Relaxed structures: MgGeN2

Films of MgGeN2 with (010) faces were cut to different thicknesses. Each has the bulk's composition, and bare surfaces. Indices refer to the conventional cell of the ordered crystal (Pna21). The in-plane lattice was held at the bulk's, and all atoms relaxed.

The (010) surface of MgGeN2 (Pna21), 6.6 Å film, relaxed in PBEsol (Quantum ESPRESSO):
16
Lattice="5.1778 0 0 0 5.5021 0 0 0 18.2134" pbc="T T F"
N 3.106 2.201 6.445
Mg 5.114 2.208 6.629
N 0.722 0.329 6.798
Ge 2.485 0.643 6.945
Mg 2.593 3.211 8.154
N 3.302 5.112 8.209
Ge 5.168 5.051 8.302
N 0.499 3.253 8.36
N 0.499 0.502 9.853
Ge 5.168 2.3 9.911
N 3.302 2.361 10.004
Mg 2.593 0.46 10.059
Ge 2.485 3.395 11.269
N 0.722 3.08 11.415
Mg 5.114 4.959 11.585
N 3.106 4.952 11.768

The (010) surface of MgGeN2 (Pna21), 9.9 Å film, relaxed in PBEsol (Quantum ESPRESSO):
24
Lattice="5.1778 0 0 0 5.5021 0 0 0 21.5234" pbc="T T F"
N 3.101 2.263 6.475
Mg 5.111 2.263 6.645
N 0.716 0.372 6.763
Ge 2.478 0.691 6.919
Mg 2.588 3.243 8.219
N 3.302 5.147 8.172
Ge 5.167 5.099 8.27
N 0.493 3.305 8.386
N 0.503 0.556 9.809
Ge 5.144 2.352 9.924
Mg 2.604 0.468 9.976
N 3.278 2.428 10.048
N 0.689 3.074 11.475
Mg 0.015 5.034 11.547
Ge 2.555 3.15 11.6
N 3.092 4.946 11.715
N 3.082 2.197 13.138
Ge 2.578 0.403 13.253
Mg 5.177 2.259 13.305
N 0.713 0.355 13.352
Ge 5.067 4.811 14.604
N 3.305 5.13 14.761
Mg 2.522 3.239 14.878
N 0.512 3.239 15.048

The (010) surface of MgGeN2 (Pna21), 13.2 Å film, relaxed in PBEsol (Quantum ESPRESSO):
32
Lattice="5.1778 0 0 0 5.5021 0 0 0 24.8334" pbc="T T F"
N 3.099 2.237 6.465
Mg 5.109 2.238 6.637
N 0.715 0.349 6.772
Ge 2.478 0.668 6.921
Mg 2.586 3.222 8.204
N 3.301 5.126 8.176
Ge 5.166 5.074 8.279
N 0.493 3.279 8.376
N 0.496 0.527 9.823
Ge 5.142 2.325 9.91
Mg 2.602 0.442 9.983
N 3.276 2.407 10.03
N 0.691 3.06 11.453
Ge 2.555 3.129 11.578
Mg 0.006 5.014 11.59
N 3.085 4.92 11.731
N 3.085 2.169 13.103
Mg 0.006 2.263 13.243
Ge 2.555 0.378 13.255
N 0.691 0.308 13.38
N 3.276 5.158 14.803
Mg 2.602 3.193 14.85
Ge 5.142 5.076 14.923
N 0.496 3.278 15.01
N 0.493 0.528 16.457
Mg 2.586 0.471 16.629
Ge 5.166 2.323 16.555
N 3.301 2.375 16.658
Ge 2.478 3.419 17.913
N 0.715 3.1 18.062
Mg 5.109 4.989 18.196
N 3.099 4.988 18.369

The (010) surface of MgGeN2 (Pna21), 16.6 Å film, relaxed in PBEsol (Quantum ESPRESSO):
40
Lattice="5.1778 0 0 0 5.5021 0 0 0 28.1434" pbc="T T F"
N 3.098 2.262 6.465
Mg 5.109 2.263 6.636
N 0.714 0.373 6.765
Ge 2.477 0.692 6.916
Mg 2.586 3.246 8.206
N 3.3 5.15 8.171
Ge 5.165 5.099 8.273
N 0.491 3.304 8.376
N 0.496 0.552 9.816
Ge 5.141 2.35 9.911
Mg 2.601 0.468 9.977
N 3.275 2.432 10.034
N 0.69 3.082 11.456
Ge 2.555 3.154 11.584
Mg 0.005 5.037 11.578
N 3.086 4.947 11.721
N 3.08 2.2 13.116
Ge 2.554 0.405 13.242
Mg 0.005 2.289 13.25
N 0.691 0.33 13.363
N 3.279 5.172 14.781
Mg 2.594 3.213 14.893
Ge 5.143 5.097 14.902
N 0.491 3.303 15.027
N 0.497 0.555 16.422
Mg 2.594 0.465 16.566
Ge 5.144 2.348 16.559
N 3.279 2.42 16.687
N 0.686 3.07 18.109
Ge 2.552 3.152 18.232
Mg 0.012 5.034 18.167
N 3.085 4.95 18.327
N 3.08 2.198 19.767
Ge 2.576 0.403 19.871
Mg 5.175 2.256 19.938
N 0.711 0.352 19.973
Ge 5.066 4.81 21.228
N 3.303 5.129 21.378
Mg 2.52 3.239 21.507
N 0.51 3.24 21.678
